Crystal record: ZnNiCo4S8 (F-43m)

This crystal was built from CuCo2S4 (Fd-3m) by replacing 50% of the Cu by Zn in an ordered pattern, then replacing Cu by Ni.

Method
VASP relaxed the cell in PBE, with PBE PAW potentials (S, Co, Ni, Zn), a 500 eV cutoff, Gaussian smearing of 0.1 eV. A copy was also relaxed with the machine-learned potential PET-OMat-S.

Computing times, on virtual CPUs of a shared server
Method | k-points | One run
PBE (VASP) | 6×6×6 | 3.5 min on 2 CPUs
PET-OMat-S | n/a | under 1 s on 1 CPU
One run is the wall time to compute the 14-atom cell from scratch, at fixed geometry with those k-points, plus any analysis of its bands, orbitals and charges, which differs between methods.

The density of states is a broadened average over interpolated bands, and can be 20% or more from the value at the Fermi level itself. The orbitals' densities at the program's own Fermi level add up to more than the PBE density of states. Two such values in three are over 10% too low, and some by half. The properties listed below are for a state with no moment on Co or Ni. The formation energy's elemental references include the S8 molecule.

Properties
Property | Method and value
Formation energy (eV/atom) | PBE gives −0.465, PET-OMat-S gives −0.477
Volume per atom (Å³) | PBE gives 15.25, PET-OMat-S gives 15.26
Bulk modulus (GPa) | PET-OMat-S gives 108
Density of states within 0.4 eV of E_F (states/eV per atom) | PBE gives 0.52

It has no band gap in PBE, and the states at the Fermi level are mainly Co d and S p.

Stability
At 0 K, PET-OMat-S finds no imaginary vibration at the zone centre.

Structure
The crystal is cubic (F-43m). Its primitive cell in POSCAR format:
ZnNiCo4S8
1.0
0 4.7434 4.7434
4.7434 0 4.7434
4.7434 4.7434 0
S Co Zn Ni
8 4 1 1
Direct
0.8902 0.3293 0.8902
0.3648 0.3648 0.9057
0.3648 0.3648 0.3648
0.9057 0.3648 0.3648
0.8902 0.8902 0.8902
0.3293 0.8902 0.8902
0.3648 0.9057 0.3648
0.8902 0.8902 0.3293
0.1259 0.6223 0.1259
0.1259 0.1259 0.6223
0.1259 0.1259 0.1259
0.6223 0.1259 0.1259
0.75 0.75 0.75
0.5 0.5 0.5